Relaxed structures: Pt6GeAl

In Pt6GeAl at 1.5 GPa, every Al atom was replaced by Si, In or Ta. Each began in the structure of Pt6GeAl, and the atoms and the lattice relaxed at 1.5 GPa within its symmetry.

Pt6GeAl (P4/mmm), at 1.5 GPa, relaxed in PBEsol (GPAW):
{"group": "P4/mmm", "cell": {"a": 3.881, "c": 7.797}, "sites": [["Al", "1a", 0, 0, 0], ["Ge", "1b", 0, 0, 0.5], ["Pt", "1c", 0.5, 0.5, 0], ["Pt", "1d", 0.5, 0.5, 0.5], ["Pt", "4i", 0, 0.5, 0.246]]}

Pt6GeSi (P4/mmm), at 1.5 GPa, relaxed in PBEsol (GPAW):
{"group": "P4/mmm", "cell": {"a": 3.885, "c": 7.769}, "sites": [["Ge", "1b", 0, 0, 0.5], ["Pt", "1c", 0.5, 0.5, 0], ["Pt", "1d", 0.5, 0.5, 0.5], ["Pt", "4i", 0, 0.5, 0.2438], ["Si", "1a", 0, 0, 0]]}

Pt6GeIn (P4/mmm), at 1.5 GPa, relaxed in PBEsol (GPAW):
{"group": "P4/mmm", "cell": {"a": 3.945, "c": 7.88}, "sites": [["Ge", "1b", 0, 0, 0.5], ["In", "1a", 0, 0, 0], ["Pt", "1c", 0.5, 0.5, 0], ["Pt", "1d", 0.5, 0.5, 0.5], ["Pt", "4i", 0, 0.5, 0.2577]]}

Pt6GeTa (P4/mmm), at 1.5 GPa, relaxed in PBEsol (GPAW):
{"group": "P4/mmm", "cell": {"a": 3.927, "c": 7.883}, "sites": [["Ge", "1b", 0, 0, 0.5], ["Pt", "1c", 0.5, 0.5, 0], ["Pt", "1d", 0.5, 0.5, 0.5], ["Pt", "4i", 0, 0.5, 0.2446], ["Ta", "1a", 0, 0, 0]]}
